Relaxed structures: TaSn3Se8

Biaxial strain was applied to TaSn3Se8 in the (010) plane. Positive strain is tensile. Indices refer to the conventional cell of the ordered crystal (P2/m). On the hexagonal axes of the simpler crystal in which Sn and Ta aren't told apart, (010) is of the type {11-20}. The atoms and the rest of the lattice relaxed, so that the only stress is the imposed one.

TaSn3Se8 (P2/m), relaxed in r2SCAN+D3(BJ) (VASP):
{"group": "P2/m", "cell": {"a": 6.187, "b": 3.727, "c": 13.434, "beta": 90.54}, "sites": [["Se", "2m", 0.2433, 0, 0.1568], ["Se", "2m", 0.2601, 0, 0.6657], ["Se", "2n", 0.2458, 0.5, 0.9232], ["Se", "2n", 0.2547, 0.5, 0.417], ["Sn", "1c", 0, 0, 0.5], ["Sn", "2n", 0.0056, 0.5, 0.7483], ["Ta", "1a", 0, 0, 0]]}

TaSn3Se8 (P2/m), -1% biaxial strain in the (010) plane, relaxed in r2SCAN+D3(BJ) (VASP):
{"group": "P2/m", "cell": {"a": 6.126, "b": 3.74, "c": 13.296, "beta": 90.52}, "sites": [["Se", "2m", 0.2467, 0, 0.1573], ["Se", "2m", 0.2628, 0, 0.6659], ["Se", "2n", 0.2484, 0.5, 0.9232], ["Se", "2n", 0.2575, 0.5, 0.4172], ["Sn", "1c", 0, 0, 0.5], ["Sn", "2n", 0.0056, 0.5, 0.7484], ["Ta", "1a", 0, 0, 0]]}

TaSn3Se8 (P2/m), -1% biaxial strain in the (010) plane, relaxed in PBE+D3(BJ) (VASP):
{"group": "P2/m", "cell": {"a": 5.93, "b": 3.735, "c": 13.358, "beta": 90.59}, "sites": [["Se", "2m", 0.2591, 0, 0.1556], ["Se", "2m", 0.2744, 0, 0.6665], ["Se", "2n", 0.2584, 0.5, 0.924], ["Se", "2n", 0.2709, 0.5, 0.4171], ["Sn", "1c", 0, 0, 0.5], ["Sn", "2n", 0.0036, 0.5, 0.7484], ["Ta", "1a", 0, 0, 0]]}

TaSn3Se8 (P2/m), -0.5% biaxial strain in the (010) plane, relaxed in r2SCAN+D3(BJ) (VASP):
{"group": "P2/m", "cell": {"a": 6.157, "b": 3.733, "c": 13.363, "beta": 90.52}, "sites": [["Se", "2m", 0.245, 0, 0.157], ["Se", "2m", 0.2613, 0, 0.6658], ["Se", "2n", 0.2471, 0.5, 0.9232], ["Se", "2n", 0.2561, 0.5, 0.4171], ["Sn", "1c", 0, 0, 0.5], ["Sn", "2n", 0.0054, 0.5, 0.7483], ["Ta", "1a", 0, 0, 0]]}

TaSn3Se8 (P2/m), -0.5% biaxial strain in the (010) plane, relaxed in PBE+D3(BJ) (VASP):
{"group": "P2/m", "cell": {"a": 5.96, "b": 3.727, "c": 13.425, "beta": 90.59}, "sites": [["Se", "2m", 0.2575, 0, 0.1553], ["Se", "2m", 0.2728, 0, 0.6664], ["Se", "2n", 0.257, 0.5, 0.9239], ["Se", "2n", 0.2695, 0.5, 0.417], ["Sn", "1c", 0, 0, 0.5], ["Sn", "2n", 0.0033, 0.5, 0.7484], ["Ta", "1a", 0, 0, 0]]}

TaSn3Se8 (P2/m), +0.5% biaxial strain in the (010) plane, relaxed in r2SCAN+D3(BJ) (VASP):
{"group": "P2/m", "cell": {"a": 6.219, "b": 3.721, "c": 13.497, "beta": 90.52}, "sites": [["Se", "2m", 0.2416, 0, 0.1566], ["Se", "2m", 0.2587, 0, 0.6656], ["Se", "2n", 0.2445, 0.5, 0.9233], ["Se", "2n", 0.2532, 0.5, 0.4169], ["Sn", "1c", 0, 0, 0.5], ["Sn", "2n", 0.0054, 0.5, 0.7483], ["Ta", "1a", 0, 0, 0]]}

TaSn3Se8 (P2/m), +0.5% biaxial strain in the (010) plane, relaxed in PBE+D3(BJ) (VASP):
{"group": "P2/m", "cell": {"a": 6.02, "b": 3.714, "c": 13.56, "beta": 90.59}, "sites": [["Se", "2m", 0.2543, 0, 0.1549], ["Se", "2m", 0.2697, 0, 0.6662], ["Se", "2n", 0.2543, 0.5, 0.9239], ["Se", "2n", 0.2666, 0.5, 0.4169], ["Sn", "1c", 0, 0, 0.5], ["Sn", "2n", 0.0027, 0.5, 0.7484], ["Ta", "1a", 0, 0, 0]]}

TaSn3Se8 (P2/m), +1% biaxial strain in the (010) plane, relaxed in r2SCAN+D3(BJ) (VASP):
{"group": "P2/m", "cell": {"a": 6.25, "b": 3.716, "c": 13.564, "beta": 90.52}, "sites": [["Se", "2m", 0.2399, 0, 0.1565], ["Se", "2m", 0.2571, 0, 0.6656], ["Se", "2n", 0.2431, 0.5, 0.9234], ["Se", "2n", 0.2518, 0.5, 0.4169], ["Sn", "1c", 0, 0, 0.5], ["Sn", "2n", 0.0052, 0.5, 0.7483], ["Ta", "1a", 0, 0, 0]]}

TaSn3Se8 (P2/m), +1% biaxial strain in the (010) plane, relaxed in PBE+D3(BJ) (VASP):
{"group": "P2/m", "cell": {"a": 6.05, "b": 3.708, "c": 13.627, "beta": 90.59}, "sites": [["Se", "2m", 0.2527, 0, 0.1547], ["Se", "2m", 0.2681, 0, 0.6661], ["Se", "2n", 0.2529, 0.5, 0.924], ["Se", "2n", 0.2652, 0.5, 0.4168], ["Sn", "1c", 0, 0, 0.5], ["Sn", "2n", 0.0024, 0.5, 0.7483], ["Ta", "1a", 0, 0, 0]]}

TaSn3Se8 (P2/m), +1% biaxial strain in the (010) plane, other dimensions held, relaxed in r2SCAN+D3(BJ) (VASP):
{"group": "P2/m", "cell": {"a": 6.25, "b": 3.726, "c": 13.564, "beta": 90.52}, "sites": [["Se", "2m", 0.2395, 0, 0.1565], ["Se", "2m", 0.2571, 0, 0.6656], ["Se", "2n", 0.2428, 0.5, 0.9235], ["Se", "2n", 0.2515, 0.5, 0.4169], ["Sn", "1c", 0, 0, 0.5], ["Sn", "2n", 0.0056, 0.5, 0.7483], ["Ta", "1a", 0, 0, 0]]}

TaSn3Se8 (P2/m), +1% biaxial strain in the (010) plane, other dimensions held, relaxed in PBE+D3(BJ) (VASP):
{"group": "P2/m", "cell": {"a": 6.05, "b": 3.719, "c": 13.627, "beta": 90.59}, "sites": [["Se", "2m", 0.2522, 0, 0.1547], ["Se", "2m", 0.268, 0, 0.6661], ["Se", "2n", 0.2526, 0.5, 0.9241], ["Se", "2n", 0.2648, 0.5, 0.4168], ["Sn", "1c", 0, 0, 0.5], ["Sn", "2n", 0.0028, 0.5, 0.7483], ["Ta", "1a", 0, 0, 0]]}
